Relaxed structures: SnGe7Si4

Biaxial strain was applied to SnGe7Si4 in the (010) plane. Positive strain is tensile. Indices refer to the conventional cell of the ordered crystal (Cm). The atoms and the rest of the lattice relaxed, so that the only stress is the imposed one.

SnGe7Si4 (Cm), relaxed in PBE (GPAW):
{"group": "Cm", "cell": {"a": 15.065, "b": 4.042, "c": 9.657, "beta": 105.9}, "sites": [["Ge", "2a", 0.0371, 0.5, 0.1471], ["Ge", "2a", 0.0793, 0, 0.5812], ["Ge", "2a", 0.0963, 0.5, 0.7372], ["Ge", "2a", 0.1356, 0, 0.2062], ["Ge", "2a", 0.2569, 0, 0.0718], ["Ge", "2a", 0.2972, 0.5, 0.5331], ["Ge", "2a", 0.4084, 0, 0.2654], ["Si", "2a", 0.2041, 0, 0.4622], ["Si", "2a", 0.243, 0.5, 0.9218], ["Si", "2a", 0.3563, 0.5, 0.793], ["Si", "2a", 0.4232, 0.5, 0.4145], ["Sn", "2a", 0.4627, 0, 0.8665]]}

SnGe7Si4 (Cm), -0.75% biaxial strain in the (010) plane, relaxed in PBE (GPAW):
{"group": "Cm", "cell": {"a": 14.952, "b": 4.056, "c": 9.584, "beta": 105.9}, "sites": [["Ge", "2a", 0.0374, 0.5, 0.1476], ["Ge", "2a", 0.0794, 0, 0.5815], ["Ge", "2a", 0.0962, 0.5, 0.7365], ["Ge", "2a", 0.1352, 0, 0.2058], ["Ge", "2a", 0.2567, 0, 0.0713], ["Ge", "2a", 0.2969, 0.5, 0.5329], ["Ge", "2a", 0.4083, 0, 0.2658], ["Si", "2a", 0.2045, 0, 0.4625], ["Si", "2a", 0.2431, 0.5, 0.9223], ["Si", "2a", 0.3567, 0.5, 0.7934], ["Si", "2a", 0.4231, 0.5, 0.414], ["Sn", "2a", 0.4625, 0, 0.8662]]}

SnGe7Si4 (Cm), -1.5% biaxial strain in the (010) plane, relaxed in PBE (GPAW):
{"group": "Cm", "cell": {"a": 14.839, "b": 4.072, "c": 9.512, "beta": 105.9}, "sites": [["Ge", "2a", 0.0377, 0.5, 0.1481], ["Ge", "2a", 0.0795, 0, 0.5819], ["Ge", "2a", 0.0961, 0.5, 0.7358], ["Ge", "2a", 0.1349, 0, 0.2054], ["Ge", "2a", 0.2565, 0, 0.0707], ["Ge", "2a", 0.2966, 0.5, 0.5326], ["Ge", "2a", 0.4083, 0, 0.2663], ["Si", "2a", 0.2049, 0, 0.4628], ["Si", "2a", 0.2431, 0.5, 0.9229], ["Si", "2a", 0.3571, 0.5, 0.7939], ["Si", "2a", 0.423, 0.5, 0.4135], ["Sn", "2a", 0.4622, 0, 0.866]]}

SnGe7Si4 (Cm), -2.25% biaxial strain in the (010) plane, relaxed in PBE (GPAW):
{"group": "Cm", "cell": {"a": 14.726, "b": 4.088, "c": 9.439, "beta": 105.9}, "sites": [["Ge", "2a", 0.0381, 0.5, 0.1487], ["Ge", "2a", 0.0796, 0, 0.5823], ["Ge", "2a", 0.0961, 0.5, 0.7351], ["Ge", "2a", 0.1345, 0, 0.2051], ["Ge", "2a", 0.2564, 0, 0.0701], ["Ge", "2a", 0.2963, 0.5, 0.5323], ["Ge", "2a", 0.4082, 0, 0.2668], ["Si", "2a", 0.2053, 0, 0.4631], ["Si", "2a", 0.2431, 0.5, 0.9235], ["Si", "2a", 0.3576, 0.5, 0.7943], ["Si", "2a", 0.4228, 0.5, 0.413], ["Sn", "2a", 0.4619, 0, 0.8657]]}

SnGe7Si4 (Cm), -2.25% biaxial strain in the (010) plane, other dimensions held, relaxed in PBE (GPAW):
{"group": "Cm", "cell": {"a": 14.726, "b": 4.042, "c": 9.439, "beta": 105.9}, "sites": [["Ge", "2a", 0.0377, 0.5, 0.1484], ["Ge", "2a", 0.0796, 0, 0.5817], ["Ge", "2a", 0.0962, 0.5, 0.7355], ["Ge", "2a", 0.1348, 0, 0.2053], ["Ge", "2a", 0.2564, 0, 0.0706], ["Ge", "2a", 0.2967, 0.5, 0.5326], ["Ge", "2a", 0.408, 0, 0.2663], ["Si", "2a", 0.2051, 0, 0.4628], ["Si", "2a", 0.243, 0.5, 0.9232], ["Si", "2a", 0.3572, 0.5, 0.794], ["Si", "2a", 0.4229, 0.5, 0.4135], ["Sn", "2a", 0.4624, 0, 0.8661]]}
